Relaxed structures: SnGeSi2O8

One point defect at a time was put into SnGeSi2O8: O vacancy (next to 1 O, 2 Si and 1 Sn); Si vacancy (site 2 of 2); Ge-on-Si antisite (site 2 of 2). The perfect cell has 36 atoms. Its lattice was held, and the atoms relaxed.

A neutral O vacancy (next to 1 O, 2 Si and 1 Sn) in SnGeSi2O8 (Pmmm), 36-atom cell, relaxed in PBEsol (VASP):
{"group": "Pmm2", "cell": {"a": 6.191, "b": 8.61, "c": 6.297}, "sites": [["Ge", "1b", 0, 0.5, 0.496], ["Ge", "2g", 0, 0.1659, 0.5076], ["O", "1b", 0, 0.5, 0.1928], ["O", "1b", 0, 0.5, 0.8137], ["O", "1d", 0.5, 0.5, 0.3638], ["O", "2e", 0.2021, 0, 0.5036], ["O", "2e", 0.2815, 0, 0.0024], ["O", "2g", 0, 0.1669, 0.8183], ["O", "2g", 0, 0.1682, 0.1913], ["O", "2h", 0.5, 0.1621, 0.3228], ["O", "2h", 0.5, 0.1655, 0.6753], ["O", "4i", 0.2042, 0.3326, 0.5072], ["O", "4i", 0.2834, 0.3417, 0.0073], ["Si", "1a", 0, 0, 0.0046], ["Si", "1c", 0.5, 0, 0.5039], ["Si", "2g", 0, 0.335, 0.0047], ["Si", "2h", 0.5, 0.3237, 0.4843], ["Sn", "1d", 0.5, 0.5, 0.8681], ["Sn", "2h", 0.5, 0.1722, 0.0014]]}

A neutral Si vacancy (site 2 of 2) in SnGeSi2O8 (Pmmm), 36-atom cell, spin-polarized, relaxed in PBEsol (VASP):
{"group": "P2/m", "cell": {"a": 6.297, "b": 6.191, "c": 8.61, "beta": 90.0}, "sites": [["Ge", "1c", 0, 0, 0.5], ["Ge", "2m", 0.0001, 0, 0.17], ["O", "2i", 0, 0.1864, 0], ["O", "2j", 0.5, 0.2795, 0], ["O", "2m", 0.3147, 0, 0.5], ["O", "2m", 0.315, 0, 0.8322], ["O", "2m", 0.3151, 0, 0.1678], ["O", "2n", 0.176, 0.5, 0.5001], ["O", "2n", 0.1824, 0.5, 0.8063], ["O", "2n", 0.1837, 0.5, 0.1941], ["O", "4o", 0.0001, 0.1982, 0.3364], ["O", "4o", 0.4998, 0.2768, 0.6653], ["Si", "1d", 0.5, 0, 0], ["Si", "2m", 0.5, 0, 0.6672], ["Si", "2n", 0.0003, 0.5, 0.3368], ["Sn", "1h", 0.5, 0.5, 0.5], ["Sn", "2n", 0.4992, 0.5, 0.8335]]}

A neutral Ge-on-Si antisite (site 2 of 2) in SnGeSi2O8 (Pmmm), 36-atom cell, relaxed in PBEsol (VASP):
{"group": "Pmmm", "cell": {"a": 6.191, "b": 6.297, "c": 8.61}, "sites": [["Ge", "1f", 0.5, 0.5, 0], ["Ge", "1g", 0, 0.5, 0.5], ["Ge", "2r", 0, 0.5, 0.169], ["O", "2i", 0.2811, 0, 0], ["O", "2k", 0.1952, 0.5, 0], ["O", "2n", 0, 0.1864, 0.5], ["O", "2p", 0.5, 0.3238, 0.5], ["O", "4u", 0, 0.1861, 0.1667], ["O", "4v", 0.5, 0.3201, 0.1771], ["O", "4w", 0.2787, 0, 0.3342], ["O", "4x", 0.2013, 0.5, 0.3347], ["Si", "1a", 0, 0, 0], ["Si", "2q", 0, 0, 0.3342], ["Si", "2t", 0.5, 0.5, 0.3369], ["Sn", "1d", 0.5, 0, 0.5], ["Sn", "2s", 0.5, 0, 0.1681]]}
